Relaxed structures: Cd4HgS3Se2

Films of Cd4HgS3Se2 with (010) faces were cut to different thicknesses. Each has the bulk's composition, and bare surfaces. Indices refer to the conventional cell of the ordered crystal (Cm). On the hexagonal axes of the simpler crystal in which S and Se aren't told apart, (010) is of the type {11-20}. The in-plane lattice was held at the bulk's, and all atoms relaxed.

Cd4HgS3Se2 (R3m), relaxed in r2SCAN (VASP):
{"group": "R3m", "cell": {"a": 4.24, "c": 51.911}, "sites": [["Cd", "3a", 0, 0, 0.2031], ["Cd", "3a", 0, 0, 0.3968], ["Cd", "3a", 0, 0, 0.7999], ["Cd", "3a", 0, 0, 0.9994], ["Hg", "3a", 0, 0, 0.601], ["S", "3a", 0, 0, 0.3478], ["S", "3a", 0, 0, 0.5514], ["S", "3a", 0, 0, 0.9502], ["Se", "3a", 0, 0, 0.1518], ["Se", "3a", 0, 0, 0.7488]]}

Cd4HgS3Se2 (R3m), relaxed in PBEsol (VASP):
{"group": "R3m", "cell": {"a": 4.204, "c": 51.495}, "sites": [["Cd", "3a", 0, 0, 0.2031], ["Cd", "3a", 0, 0, 0.3967], ["Cd", "3a", 0, 0, 0.7998], ["Cd", "3a", 0, 0, 0.9993], ["Hg", "3a", 0, 0, 0.601], ["S", "3a", 0, 0, 0.3477], ["S", "3a", 0, 0, 0.5514], ["S", "3a", 0, 0, 0.9502], ["Se", "3a", 0, 0, 0.1519], ["Se", "3a", 0, 0, 0.7488]]}

The (010) surface of Cd4HgS3Se2 (R3m), 4.2 Å film, relaxed in r2SCAN (VASP):
20
Lattice="17.4818 0.0074 0 -1.0309 7.2698 0 0 0 15.1032" pbc="T T F"
Se 4.254 1.596 6.184
Se 7.345 4.652 6.186
S 11.462 0.352 6.388
S 14.576 3.046 6.356
S 0.147 5.929 6.398
Cd 6.528 2.386 7.18
Cd 16.801 3.746 7.224
Cd 9.635 5.402 7.171
Cd 2.387 6.633 7.227
Hg 13.748 0.829 7.26
Hg 13.232 4.464 7.843
Cd 17.317 0.111 7.879
Cd 10.15 1.767 7.932
Cd 2.902 2.998 7.876
Cd 6.013 6.021 7.923
S 0.662 2.294 8.705
S 10.946 3.987 8.716
S 14.061 6.681 8.748
Se 7.861 1.017 8.917
Se 3.739 5.231 8.92

The (010) surface of Cd4HgS3Se2 (R3m), 4.2 Å film, relaxed in PBEsol (VASP):
20
Lattice="17.3344 0.0053 0 -1.023 7.2106 0 0 0 15.1032" pbc="T T F"
Se 4.213 1.582 6.179
Se 7.279 4.611 6.183
S 11.365 0.332 6.386
S 14.453 3.038 6.362
S 0.143 5.884 6.387
Hg 13.633 0.842 7.249
Cd 6.472 2.361 7.185
Cd 16.668 3.716 7.233
Cd 9.553 5.339 7.181
Cd 2.366 6.574 7.231
Cd 17.179 0.111 7.87
Cd 10.065 1.734 7.922
Cd 2.877 2.968 7.873
Hg 13.122 4.447 7.855
Cd 5.961 5.966 7.918
S 0.655 2.279 8.716
S 10.854 3.937 8.717
S 13.941 6.644 8.742
Se 7.79 1.006 8.92
Se 3.702 5.187 8.924

The (010) surface of Cd4HgS3Se2 (R3m), 6.3 Å film, relaxed in r2SCAN (VASP):
30
Lattice="17.4818 0.0074 0 -1.0309 7.2698 0 0 0 17.2064" pbc="T T F"
Se 4.028 1.827 6.236
Se 7.274 4.757 6.248
S 11.363 0.312 6.421
S 14.466 3.26 6.369
S -0.039 6.111 6.42
Cd 6.486 2.363 6.818
Hg 13.685 0.979 6.905
Cd 16.831 3.782 6.914
Cd 9.728 5.225 6.92
Cd 2.323 6.685 6.852
Se 7.838 1 8.603
Cd 10.494 1.341 8.603
S 0.585 2.37 8.603
Cd 3.152 2.69 8.603
S 11.012 3.869 8.603
Hg 13.656 4.247 8.603
Se 3.709 5.31 8.603
Cd 6.384 5.626 8.603
S 13.978 6.821 8.603
Cd -0.96 7.099 8.603
Hg 13.685 0.979 10.301
Cd 16.831 3.782 10.293
Cd 9.728 5.225 10.286
Cd 6.486 2.363 10.388
Cd 2.323 6.685 10.354
S 11.363 0.312 10.786
S 14.466 3.26 10.837
S -0.039 6.111 10.786
Se 4.028 1.827 10.971
Se 7.274 4.757 10.959

The (010) surface of Cd4HgS3Se2 (R3m), 6.3 Å film, relaxed in PBEsol (VASP):
30
Lattice="17.3344 0.0053 0 -1.023 7.2106 0 0 0 17.2064" pbc="T T F"
Se 3.987 1.818 6.243
Se 7.206 4.724 6.254
S 11.271 0.314 6.427
S 14.337 3.231 6.38
S -0.045 6.068 6.423
Hg 13.584 0.958 6.934
Cd 6.425 2.349 6.855
Cd 16.679 3.757 6.946
Cd 2.298 6.635 6.884
Cd 9.638 5.192 6.95
Se 7.783 0.983 8.603
Cd 10.42 1.32 8.603
S 0.582 2.345 8.603
Cd 3.128 2.657 8.603
S 10.923 3.832 8.603
Hg 13.528 4.199 8.603
Se 3.683 5.257 8.603
Cd 6.337 5.569 8.603
S 13.873 6.751 8.603
Cd -0.934 7.033 8.603
Hg 13.584 0.958 10.272
Cd 16.679 3.757 10.261
Cd 9.638 5.192 10.256
Cd 2.298 6.635 10.322
Cd 6.425 2.349 10.352
S 11.271 0.314 10.78
S 14.337 3.231 10.826
S -0.045 6.068 10.784
Se 3.987 1.818 10.963
Se 7.206 4.724 10.953

The (010) surface of Cd4HgS3Se2 (R3m), 8.4 Å film, relaxed in r2SCAN (VASP):
40
Lattice="17.4818 0.0074 0 -1.0309 7.2698 0 0 0 19.3096" pbc="T T F"
Se 4.068 1.783 6.142
Se 7.251 4.767 6.147
S 14.494 3.106 6.309
S 11.431 0.38 6.428
S -0.047 6.059 6.385
Cd 6.46 2.421 6.928
Cd 2.277 6.715 6.947
Cd 9.607 5.369 7.031
Cd 16.771 3.783 7.072
Hg 13.746 0.875 7.2
Hg 13.438 4.424 8.112
Cd 3.07 2.753 8.37
Cd 6.254 5.759 8.363
Cd -0.995 7.136 8.447
Cd 10.476 1.498 8.466
Se 7.838 1.075 8.682
S 0.556 2.374 8.704
S 10.93 4.011 8.669
Se 3.64 5.336 8.68
S 13.988 6.778 8.833
S 14.504 3.143 10.477
S 11.445 0.377 10.641
Se 4.156 1.701 10.629
Se 7.323 4.71 10.628
S 0.04 6.009 10.606
Cd 9.961 5.133 10.844
Cd 6.769 2.124 10.947
Cd -0.48 3.501 10.862
Cd 2.555 6.388 10.94
Hg 13.953 0.789 11.198
Hg 13.231 4.51 12.109
Cd 17.286 0.148 12.237
Cd 10.123 1.734 12.278
Cd 2.792 3.08 12.362
Cd 5.945 6.056 12.382
S 0.468 2.425 12.925
S 10.915 4.015 12.882
S 13.979 6.741 13
Se 7.766 1.132 13.162
Se 3.552 5.418 13.168

The (010) surface of Cd4HgS3Se2 (R3m), 8.4 Å film, relaxed in PBEsol (VASP):
40
Lattice="17.3344 0.0053 0 -1.023 7.2106 0 0 0 19.3096" pbc="T T F"
Se 4.028 1.775 6.157
Se 7.201 4.718 6.161
S 14.362 3.12 6.346
S 11.329 0.356 6.434
S -0.055 6.027 6.403
Cd 6.4 2.399 6.966
Cd 2.248 6.672 6.992
Cd 16.623 3.77 7.116
Cd 9.538 5.304 7.072
Hg 13.624 0.896 7.183
Hg 13.332 4.352 8.229
Cd 3.05 2.733 8.378
Cd 6.21 5.697 8.364
Cd 10.385 1.454 8.466
Cd -0.983 7.088 8.462
Se 7.77 1.051 8.697
S 0.555 2.364 8.718
S 10.837 3.947 8.694
Se 3.616 5.294 8.694
S 13.865 6.746 8.817
S 14.377 3.141 10.492
S 11.348 0.341 10.616
Se 4.127 1.688 10.615
Se 7.259 4.657 10.613
S 0.044 5.969 10.592
Cd -0.472 3.483 10.848
Cd 9.874 5.059 10.843
Cd 6.722 2.092 10.946
Cd 2.538 6.338 10.931
Hg 13.843 0.746 11.081
Hg 13.113 4.501 12.127
Cd 17.135 0.165 12.193
Cd 10.049 1.699 12.238
Cd 2.76 3.067 12.318
Cd 5.888 6.004 12.343
S 0.456 2.421 12.906
S 10.817 3.961 12.876
S 13.851 6.725 12.964
Se 7.712 1.113 13.149
Se 3.517 5.381 13.153
